Tetragonal NbCu3 from first principles

NbCu3 was built from TaCu3 (P4/mmm) by replacing Ta by Nb.

How was it computed?
We optimised the atoms and lattice with plane-wave PBEsol in our DFT code, keeping the symmetry. For comparison we relaxed it with the machine-learned potential PET-OMAD-S.

Computing times, on virtual CPUs of a shared AMD EPYC server
Method | k-points | One run
PBEsol (our DFT code) | 14×14×5 | 21 s on 1 CPU
r2SCAN (our DFT code) | 14×14×5 | 28 s on 1 CPU
HSE06 (our DFT code) | 11×11×4 | 53 s on 2 CPUs
N12-SX (VASP) | 12×12×4 | not given
PET-OMAD-S | n/a | under 1 s on 1 CPU
One run is the wall time to compute the 4-atom cell from scratch, at fixed geometry with those k-points, plus any analysis of its bands, orbitals and charges, which differs between methods. N12-SX (VASP) takes its exact exchange from every second k-point along each axis.

The plasma energy is the unscreened one, from the bands' slopes on the Fermi surface, which was sampled on a fine grid of its own, and not on the k-mesh. It is not the plasmon's energy, which is shifted by transitions between bands. Among metals that have been measured, Drude fits to optical data mostly come within 10% of such values for simple and noble metals. They are up to about 40% lower for transition metals and their compounds, and lower still for strongly correlated ones. The mean over directions is a root mean square, and can be far from the value in any one direction: here the values in the basal plane and along c differ by a factor of up to 1.7. The resistivity is only the part that phonons cause in a perfect, ordered crystal, by the Boltzmann equation with harmonic phonons and no thermal expansion. In tests, half of 74 compounds measured 1.1 to 2 times r2SCAN's value, or 1.2 to 2.1 times PBEsol's, in part from their defects. A quarter measured more, carbides often several times as much, and a few about a third less than was computed. The mean over directions is the inverse of the mean conductivity, and is near a polycrystal's value.

Where are the atoms?
The crystal is tetragonal (P4/mmm). Its primitive cell in fractional coordinates:
a, b, c = 2.644, 2.644, 7.389 Å; α, β, γ = 90°, 90°, 90°
Cu 0 0 0.5
Cu 0.5 0.5 0.2759
Cu 0.5 0.5 0.7241
Nb 0 0 0

What does the calculation predict?
Method | Formation energy (eV/atom) | Volume per atom (Å³) | Resistivity from phonons at 300 K (mean over directions), in μΩ cm | Drude plasma energy (mean over directions), in eV
PBEsol | 0.045 | 12.92 | 12.9 | 6.32
PET-OMAD-S | 0.064 | 12.97 | n/a | n/a

It has no band gap in PBEsol, and the states at the Fermi level are mainly Nb d and Cu d. It has none in HSE06 or N12-SX either.

What is known of its stability?
At 0 K, PBEsol finds no imaginary vibration in a supercell of 200 atoms, though r2SCAN in our DFT code finds an imaginary vibration in a supercell of 200 atoms, which may only come from too few k-points. In PBEsol it is unstable against its elements.